Magnetic moments of NaMnNbO4 (P4322)

The starting structure is that of LiCoNbO4 (P4322), with Co replaced by Mn, and Li replaced by Na.

VASP relaxed the atoms and the lattice in PBE+U, with PBE PAW potentials (O, Na_pv, Mn_pv, Nb_pv), a 520 eV cutoff, Gaussian smearing of 0.05 eV, U = 3.9 eV on Mn d and 4×4×3 k-points along the computed cell's own vectors. r2SCAN was run once at that geometry, with no U, from the same starting spins. The spins are collinear and spin–orbit coupling is left out, so no moment has an orbital part. An atom's moment is the part within a sphere round it, so the atoms' moments needn't add up to the cell's. In a test, such moments on V to Ni lay typically 0.2 to 0.4 μB from measured ordered moments. In a test, a search of spin orders like the one below ended with antiparallel spins for three in four known antiferromagnets, and with parallel ones for seven in eight ferromagnets.

Computing times, on virtual CPUs of a shared server
Method | k-points | Work | Runs | Total CPU time
PBE+U (VASP) | 4×4×3 | 1 cell of 28 atoms, relaxed | 6 | 2.5 h
r2SCAN (VASP) | 4×4×3 | 1 cell of 28 atoms, fixed geometry | 1 | 35 min
A total includes any relaxation, mostly from another method's geometry, and further runs for band edges, spin states, other properties or references, whose cells and meshes can differ.

The PBE+U formation energy is against the pure elements, each relaxed by the same method but with no U on Mn. It includes the fitted corrections of Wang et al. (2021) that the Materials Project uses: −0.687 eV for each O and −1.668 eV for each Mn. In a test on known compounds, such values lay typically 0.05 eV per atom from measured enthalpies, and over 0.18 in one case of ten. It doesn't show whether the crystal is stable against other compounds.

The crystal is tetragonal (P4322). Its 28-atom cell in extended XYZ format, in Å:
28
Lattice="6.4906 0 0 0 6.4906 0 0 0 8.7538" pbc="T T T"
O 1.845 6.304 0.185
O 4.645 6.304 8.568
O 0.186 4.645 6.38
O 6.304 4.645 2.374
O 0.186 1.845 6.751
O 6.304 1.845 2.003
O 1.845 0.186 4.191
O 4.645 0.186 4.562
O 3.124 4.689 6.753
O 3.366 4.689 2.001
O 1.802 3.366 8.566
O 4.689 3.366 0.188
O 1.802 3.124 4.565
O 4.689 3.124 4.189
O 3.366 1.802 2.376
O 3.124 1.802 6.378
Na 1.533 0 6.565
Na 4.958 0 2.188
Na 0 4.958 0
Na 0 1.533 4.377
Mn 1.699 1.699 1.094
Mn 4.791 1.699 7.66
Mn 1.699 4.791 3.283
Mn 4.791 4.791 5.471
Nb 3.245 5.026 0
Nb 1.465 3.245 6.565
Nb 5.026 3.245 2.188
Nb 3.245 1.465 4.377

Spin moments in μB, in the same order of atoms:
PBE+U: 0.00 0.00 0.00 0.00 0.00 0.00 0.00 0.00 0.01 −0.01 0.01 −0.01 −0.01 0.01 0.01 −0.01 0.00 0.00 0.00 0.00 4.59 −4.59 −4.59 4.59 0.00 0.00 0.00 0.00
r2SCAN: 0.01 −0.01 0.01 −0.01 −0.01 0.01 −0.01 0.01 0.02 −0.02 0.02 −0.02 −0.02 0.02 0.02 −0.02 0.00 0.00 0.00 0.00 4.48 −4.48 −4.48 4.48 0.00 0.00 0.00 0.00

Property | Method and value
Net spin moment of the 28-atom cell | PBE+U gives 0.00 μB, r2SCAN gives 0.00 μB
Formation energy | PBE+U gives −2.584 eV/atom
Volume | PBE+U gives 13.17 Å³ per atom

In PBE+U the state given has antiparallel spins that cancel, and a gap at the computed k-points. Its spins started with sizes of 5 μB on Mn. The crystal was first relaxed from a start with parallel spins, and two other patterns of signs were then tried at that geometry. The lower lay 7 meV per atom of Mn below the first state, so it was relaxed in its turn and is the one given. The first had parallel spins, with a net moment of 20.00 μB for this cell. So small a difference leaves the true order open. The relaxation kept the symmetry of the atoms and their starting spins. Any distortions of under 0.02 Å were then averaged out.